Relaxed structures: Sc2CO

Films of Sc2CO with (10-10) faces were cut to different thicknesses. Each has the bulk's composition, and bare surfaces. Indices refer to the conventional cell of the ordered crystal (R-3m). On the cubic axes of the simpler crystal in which C and O aren't told apart, (10-10) is of the type {211}. The in-plane lattice was held at the bulk's, and all atoms relaxed.

Sc2CO (R-3m), relaxed in r2SCAN (VASP):
{"group": "R-3m", "cell": {"a": 3.243, "c": 15.884}, "sites": [["C", "3b", 0, 0, 0.5], ["O", "3a", 0, 0, 0], ["Sc", "6c", 0, 0, 0.2464]]}

The (10-10) surface of Sc2CO (R-3m), 3.7 Å film, relaxed in r2SCAN (VASP):
16
Lattice="15.8839 0 0 0 3.2427 0 0 0 15.7816" pbc="T T F"
Sc 9.253 1.621 5.715
O 10.434 0 5.889
O 5.509 1.621 6.85
Sc 12.337 1.621 6.954
C 14.484 1.621 7.408
Sc 6.559 0 7.522
Sc 0.789 1.621 7.535
C 8.455 1.621 7.626
C 2.135 0 8.155
Sc 9.8 0 8.247
Sc 4.031 1.621 8.26
C 11.989 0 8.374
Sc 14.136 0 8.828
O 5.08 0 8.932
O 0.156 1.621 9.893
Sc 1.337 0 10.067

The (10-10) surface of Sc2CO (R-3m), 3.7 Å film, relaxed in PBEsol (VASP):
16
Lattice="15.7419 0 0 0 3.2119 0 0 0 15.7816" pbc="T T F"
Sc 9.15 1.606 5.771
O 10.335 0 5.95
O 5.472 1.606 6.853
Sc 12.201 1.606 6.964
C 14.333 1.606 7.407
Sc 6.509 0 7.546
Sc 0.772 1.606 7.505
C 8.376 1.606 7.677
C 2.119 0 8.105
Sc 3.986 1.606 8.236
Sc 9.722 0 8.277
C 11.903 0 8.375
Sc 14.035 0 8.818
O 5.022 0 8.929
O 0.159 1.606 9.832
Sc 1.345 0 10.011

The (10-10) surface of Sc2CO (R-3m), 4.6 Å film, relaxed in r2SCAN (VASP):
20
Lattice="15.8839 0 0 0 3.2427 0 0 0 16.7088" pbc="T T F"
O 5.948 1.621 5.997
Sc 1.065 1.621 6.651
C 2.444 0 6.802
Sc 6.902 0 6.852
Sc 4.085 1.621 6.931
C 12.362 1.621 7.143
Sc 10.317 1.621 7.349
Sc 13.571 0 7.564
O 5.277 0 8.041
O 0 1.621 8.354
C 7.942 1.621 8.354
O 10.607 0 8.667
Sc 2.313 0 9.145
Sc 5.567 1.621 9.36
C 3.522 1.621 9.566
Sc 11.799 1.621 9.778
Sc 8.982 0 9.857
C 13.44 0 9.907
Sc 14.819 1.621 10.057
O 9.935 1.621 10.712

The (10-10) surface of Sc2CO (R-3m), 4.6 Å film, relaxed in PBEsol (VASP):
20
Lattice="15.7419 0 0 0 3.2119 0 0 0 16.7088" pbc="T T F"
O 5.892 1.606 6.007
Sc 1.031 1.606 6.637
C 2.398 0 6.832
Sc 6.846 0 6.839
Sc 4.039 1.606 6.988
C 12.247 1.606 7.29
Sc 10.166 1.606 7.37
Sc 13.537 0 7.588
O 5.257 0 8.04
O 0 1.606 8.354
C 7.871 1.606 8.354
O 10.485 0 8.669
Sc 2.205 0 9.121
Sc 5.576 1.606 9.339
C 3.494 1.606 9.419
Sc 11.703 1.606 9.72
Sc 8.896 0 9.87
C 13.343 0 9.877
Sc 14.711 1.606 10.072
O 9.85 1.606 10.702

The (10-10) surface of Sc2CO (R-3m), 5.6 Å film, relaxed in r2SCAN (VASP):
24
Lattice="15.8839 0 0 0 3.2427 0 0 0 17.636" pbc="T T F"
O 5.387 1.621 6.54
Sc 9.6 1.621 6.651
Sc 1.024 1.621 6.862
Sc 6.512 0 6.963
C 13.742 1.621 6.951
C 2.23 0 7.402
O 10.586 0 7.495
Sc 3.836 1.621 7.941
Sc 14.656 0 7.99
C 8.012 1.621 7.955
Sc 12.134 1.621 8.378
O 5.182 0 8.775
O 0.113 1.621 8.861
Sc 9.045 0 9.258
Sc 6.522 1.621 9.646
Sc 1.459 0 9.695
C 13.166 0 9.681
O 10.593 1.621 10.141
C 3.065 1.621 10.234
C 7.436 0 10.685
Sc 14.667 1.621 10.673
Sc 4.271 0 10.774
Sc 11.579 0 10.985
O 15.792 0 11.096

The (10-10) surface of Sc2CO (R-3m), 5.6 Å film, relaxed in PBEsol (VASP):
24
Lattice="15.7419 0 0 0 3.2119 0 0 0 17.636" pbc="T T F"
O 5.337 1.606 6.557
Sc 9.51 1.606 6.66
Sc 1.015 1.606 6.87
C 13.587 1.606 6.946
Sc 6.46 0 6.994
C 2.217 0 7.423
O 10.49 0 7.496
Sc 14.524 0 7.977
Sc 3.811 1.606 7.965
C 7.938 1.606 7.976
Sc 12.007 1.606 8.388
O 5.145 0 8.792
O 0.102 1.606 8.844
Sc 8.982 0 9.248
Sc 1.436 0 9.671
C 13.051 0 9.66
Sc 6.465 1.606 9.659
O 10.5 1.606 10.14
C 3.03 1.606 10.213
Sc 14.53 1.606 10.642
C 7.402 0 10.69
Sc 4.232 0 10.766
Sc 11.479 0 10.976
O 15.653 0 11.079
